Relaxed structures: Sc2CrN3

In Sc2CrN3, every Sc atom was replaced by Al, Ga, Y or In. Each began in the structure of Sc2CrN3, and the atoms and the lattice relaxed within its symmetry.

Sc2CrN3 (C2/m), spin-polarized, relaxed in optPBE-vdW (VASP):
{"group": "C2/m", "cell": {"a": 13.556, "b": 3.136, "c": 6.21, "beta": 103.27}, "sites": [["Cr", "2a", 0, 0, 0], ["Cr", "2c", 0, 0, 0.5], ["N", "4i", 0, 0.5, 0.7495], ["N", "4i", 0.1616, 0, 0.0805], ["N", "4i", 0.1617, 0, 0.5806], ["Sc", "4i", 0.1626, 0.5, 0.3311], ["Sc", "4i", 0.1626, 0.5, 0.8311]]}

Sc2CrN3 (C2/m), spin-polarized, relaxed in r2SCAN (our DFT code):
{"group": "C2/m", "cell": {"a": 13.493, "b": 3.117, "c": 3.095, "beta": 103.24}, "sites": [["Cr", "2a", 0, 0, 0], ["N", "2d", 0, 0.5, 0.5], ["N", "4i", 0.1618, 0, 0.1621], ["Sc", "4i", 0.1628, 0.5, 0.6631]]}

Al2CrN3 (C2/m), spin-polarized, relaxed in PBEsol (our DFT code):
{"group": "C2/m", "cell": {"a": 12.624, "b": 2.888, "c": 2.841, "beta": 103.0}, "sites": [["Al", "4i", 0.1663, 0.5, 0.6662], ["Cr", "2a", 0, 0, 0], ["N", "2d", 0, 0.5, 0.5], ["N", "4i", 0.1684, 0, 0.1682]]}

Al2CrN3 (started in C2/m), spin-polarized, relaxed in r2SCAN (our DFT code):
{"group": "Immm", "cell": {"a": 2.868, "b": 2.897, "c": 12.286}, "sites": [["Al", "4i", 0, 0, 0.3331], ["Cr", "2a", 0, 0, 0], ["N", "2c", 0, 0, 0.5], ["N", "4i", 0, 0, 0.1689]]}

Al2CrN3 (started in C2/m), spin-polarized, relaxed in PBE0 (our DFT code):
{"group": "Immm", "cell": {"a": 2.866, "b": 2.891, "c": 12.243}, "sites": [["Al", "4i", 0, 0, 0.3329], ["Cr", "2a", 0, 0, 0], ["N", "2c", 0, 0, 0.5], ["N", "4i", 0, 0, 0.1687]]}

Al2CrN3 (started in C2/m), spin-polarized, relaxed in HSE06 (our DFT code):
{"group": "Immm", "cell": {"a": 2.866, "b": 2.891, "c": 12.243}, "sites": [["Al", "4i", 0, 0, 0.333], ["Cr", "2a", 0, 0, 0], ["N", "2c", 0, 0, 0.5], ["N", "4i", 0, 0, 0.1687]]}

Ga2CrN3 (C2/m), spin-polarized, relaxed in r2SCAN (our DFT code):
{"group": "C2/m", "cell": {"a": 13.02, "b": 2.977, "c": 2.948, "beta": 103.08}, "sites": [["Cr", "2a", 0, 0, 0], ["Ga", "4i", 0.1661, 0.5, 0.6661], ["N", "2d", 0, 0.5, 0.5], ["N", "4i", 0.1665, 0, 0.1664]]}

Ga2CrN3 (started in C2/m), spin-polarized, relaxed in PBE0 (our DFT code):
{"group": "Immm", "cell": {"a": 2.945, "b": 2.969, "c": 12.64}, "sites": [["Cr", "2a", 0, 0, 0], ["Ga", "4i", 0, 0, 0.3338], ["N", "2c", 0, 0, 0.5], ["N", "4i", 0, 0, 0.1663]]}

Ga2CrN3 (started in C2/m), spin-polarized, relaxed in HSE06 (our DFT code):
{"group": "Immm", "cell": {"a": 2.946, "b": 2.969, "c": 12.642}, "sites": [["Cr", "2a", 0, 0, 0], ["Ga", "4i", 0, 0, 0.3338], ["N", "2c", 0, 0, 0.5], ["N", "4i", 0, 0, 0.1663]]}

Y2CrN3 (C2/m), spin-polarized, unstable to distortion according to a learned potential, relaxed in PBEsol (our DFT code):
{"group": "C2/m", "cell": {"a": 14.171, "b": 3.327, "c": 3.296, "beta": 103.41}, "sites": [["Cr", "2a", 0, 0, 0], ["N", "2d", 0, 0.5, 0.5], ["N", "4i", 0.1549, 0, 0.1557], ["Y", "4i", 0.1599, 0.5, 0.6604]]}

Y2CrN3 (C2/m), spin-polarized, unstable to distortion according to a learned potential, relaxed in r2SCAN (our DFT code):
{"group": "C2/m", "cell": {"a": 14.341, "b": 3.351, "c": 3.335, "beta": 103.44}, "sites": [["Cr", "2a", 0, 0, 0], ["N", "2d", 0, 0.5, 0.5], ["N", "4i", 0.1557, 0, 0.1561], ["Y", "4i", 0.1597, 0.5, 0.66]]}

In2CrN3 (C2/m), spin-polarized, unstable to distortion according to a learned potential, relaxed in optPBE-vdW (VASP):
{"group": "C2/m", "cell": {"a": 14.224, "b": 3.231, "c": 3.201, "beta": 102.99}, "sites": [["Cr", "2a", 0, 0, 0], ["In", "4i", 0.1627, 0.5, 0.6629], ["N", "2d", 0, 0.5, 0.5], ["N", "4i", 0.1582, 0, 0.1583]]}

In2CrN3 (C2/m), spin-polarized, unstable to distortion according to a learned potential, relaxed in r2SCAN (our DFT code):
{"group": "C2/m", "cell": {"a": 14.035, "b": 3.193, "c": 3.171, "beta": 103.06}, "sites": [["Cr", "2a", 0, 0, 0], ["In", "4i", 0.1631, 0.5, 0.6629], ["N", "2d", 0, 0.5, 0.5], ["N", "4i", 0.1592, 0, 0.1591]]}

In2CrN3 (C2/m), spin-polarized, unstable to distortion according to a learned potential, relaxed in PBE0 (our DFT code):
{"group": "C2/m", "cell": {"a": 13.986, "b": 3.179, "c": 3.162, "beta": 103.06}, "sites": [["Cr", "2a", 0, 0, 0], ["In", "4i", 0.1631, 0.5, 0.6629], ["N", "2d", 0, 0.5, 0.5], ["N", "4i", 0.1591, 0, 0.1589]]}

In2CrN3 (C2/m), spin-polarized, unstable to distortion according to a learned potential, relaxed in HSE06 (our DFT code):
{"group": "C2/m", "cell": {"a": 13.989, "b": 3.18, "c": 3.162, "beta": 103.06}, "sites": [["Cr", "2a", 0, 0, 0], ["In", "4i", 0.1631, 0.5, 0.6629], ["N", "2d", 0, 0.5, 0.5], ["N", "4i", 0.1591, 0, 0.1589]]}

Al2CrN3 (C2/m), held on the lattice of Sc2CrN3, spin-polarized, relaxed in PBEsol (our DFT code):
{"group": "C2/m", "cell": {"a": 13.344, "b": 3.095, "c": 3.056, "beta": 103.19}, "sites": [["Al", "4i", 0.1663, 0.5, 0.6661], ["Cr", "2a", 0, 0, 0], ["N", "2d", 0, 0.5, 0.5], ["N", "4i", 0.1681, 0, 0.1686]]}

Al2CrN3 (C2/m), held on the lattice of Sc2CrN3, spin-polarized, relaxed in r2SCAN (our DFT code):
{"group": "C2/m", "cell": {"a": 13.493, "b": 3.117, "c": 3.095, "beta": 103.24}, "sites": [["Al", "4i", 0.1676, 0.5, 0.6672], ["Cr", "2a", 0, 0, 0], ["N", "2d", 0, 0.5, 0.5], ["N", "4i", 0.1692, 0, 0.1697]]}

Al2CrN3 (C2/m), held on the lattice of Sc2CrN3, spin-polarized, relaxed in PBE0 (our DFT code):
{"group": "C2/m", "cell": {"a": 13.486, "b": 3.107, "c": 3.093, "beta": 103.25}, "sites": [["Al", "4i", 0.1679, 0.5, 0.6675], ["Cr", "2a", 0, 0, 0], ["N", "2d", 0, 0.5, 0.5], ["N", "4i", 0.1689, 0, 0.1693]]}

Al2CrN3 (C2/m), held on the lattice of Sc2CrN3, spin-polarized, relaxed in HSE06 (our DFT code):
{"group": "C2/m", "cell": {"a": 13.486, "b": 3.108, "c": 3.093, "beta": 103.25}, "sites": [["Al", "4i", 0.1678, 0.5, 0.6675], ["Cr", "2a", 0, 0, 0], ["N", "2d", 0, 0.5, 0.5], ["N", "4i", 0.1689, 0, 0.1693]]}
